Trigonal SrLaIr2Ga2 from first principles

The starting structure is a calculated one from the Alexandria database (agm004753773).

Method
The geometry is from r2SCAN (our DFT code, 500 eV cutoff) under symmetry constraints. Single-point runs followed with the hybrid HSE06 (our DFT code). Values from PBEsol (our DFT code) and the machine-learned potential SevenNet-0 follow a separate relaxation.

Computing times, on virtual CPUs of a shared AMD EPYC server
Method | k-points | One run
r2SCAN (our DFT code) | 10×10×5 | 44 s on 1 CPU
r2SCAN (VASP) | 10×10×5 | not given
PBEsol (our DFT code) | 10×10×5 | 30 s on 1 CPU
r2SCAN+rVV10+SOC (our DFT code) | 10×10×5 | 64 s on 2 CPUs
OFR2 (VASP) | 10×10×5 | not given
HSE06 (our DFT code) | 10×10×5 | 68 s on 8 CPUs
HSEsol (our DFT code) | 10×10×5 | 52 s on 8 CPUs
SevenNet-0 | n/a | under 1 s on 1 CPU
One run is the wall time to compute the 6-atom cell from scratch, at fixed geometry with those k-points, plus any analysis of its bands, orbitals and charges, which differs between methods.

HSE06 tends to make a metal's bands too wide and its moments too large, so a GGA is often nearer to measurement. The density of states is a broadened average over interpolated bands, and can be 20% or more from the value at the Fermi level itself.

Structure
The crystal is trigonal (P-3m1). Its primitive cell in extended XYZ format, in Å:
6
Lattice="2.1412 -3.7087 0 2.1412 3.7087 0 0 0 8.6879" pbc="T T T"
Ga 2.141 -1.236 6.47
Ga 2.141 1.236 2.218
Sr 0 0 0
La 0 0 4.344
Ir 2.141 -1.236 2.376
Ir 2.141 1.236 6.312

Properties
Formation energy (eV/atom): r2SCAN gives −0.708, PBEsol gives −0.581, SevenNet-0 gives −0.637
Volume per atom (Å³): r2SCAN gives 23.00, PBEsol gives 22.18, SevenNet-0 gives 23.69
Bulk modulus (GPa): PBEsol gives 84, SevenNet-0 gives 76
Density of states at E_F (states/eV per atom): r2SCAN gives 0.64, HSE06 gives 0.54, PBEsol gives 0.62
Highest phonon at Γ (cm⁻¹): PBEsol gives 225, SevenNet-0 gives 205

It has no band gap in r2SCAN. It has none in HSE06 or HSEsol either.

Stability
At 0 K, PBEsol finds no imaginary vibration at the zone centre.